Relaxed structures: Zr2Nb3CN4

Biaxial strain was applied to Zr2Nb3CN4 in the (001) plane. Positive strain is tensile. Indices refer to the conventional cell of the ordered crystal (Immm). The atoms and the rest of the lattice relaxed, so that the only stress is the imposed one.

Zr2Nb3CN4 (Immm), -1% biaxial strain in the (001) plane, relaxed in PBE (Quantum ESPRESSO):
{"group": "Immm", "cell": {"a": 3.158, "b": 4.435, "c": 16.185}, "sites": [["C", "2c", 0, 0, 0.5], ["N", "4i", 0, 0, 0.1022], ["N", "4i", 0, 0, 0.2995], ["Nb", "2b", 0, 0.5, 0.5], ["Nb", "4j", 0, 0.5, 0.295], ["Zr", "4j", 0, 0.5, 0.0998]]}

Zr2Nb3CN4 (Immm), -2% biaxial strain in the (001) plane, relaxed in PBE (Quantum ESPRESSO):
{"group": "Immm", "cell": {"a": 3.126, "b": 4.39, "c": 16.371}, "sites": [["C", "2c", 0, 0, 0.5], ["N", "4i", 0, 0, 0.1031], ["N", "4i", 0, 0, 0.3004], ["Nb", "2b", 0, 0.5, 0.5], ["Nb", "4j", 0, 0.5, 0.2938], ["Zr", "4j", 0, 0.5, 0.0994]]}

Zr2Nb3CN4 (Immm), -3% biaxial strain in the (001) plane, relaxed in PBE (Quantum ESPRESSO):
{"group": "Immm", "cell": {"a": 3.094, "b": 4.345, "c": 16.56}, "sites": [["C", "2c", 0, 0, 0.5], ["N", "4i", 0, 0, 0.1039], ["N", "4i", 0, 0, 0.3012], ["Nb", "2b", 0, 0.5, 0.5], ["Nb", "4j", 0, 0.5, 0.2928], ["Zr", "4j", 0, 0.5, 0.0989]]}

Zr2Nb3CN4 (Immm), -3% biaxial strain in the (001) plane, other dimensions held, relaxed in PBE (Quantum ESPRESSO):
{"group": "Immm", "cell": {"a": 3.094, "b": 4.345, "c": 16.029}, "sites": [["C", "2c", 0, 0, 0.5], ["N", "4i", 0, 0, 0.1023], ["N", "4i", 0, 0, 0.2997], ["Nb", "2b", 0, 0.5, 0.5], ["Nb", "4j", 0, 0.5, 0.2953], ["Zr", "4j", 0, 0.5, 0.0999]]}
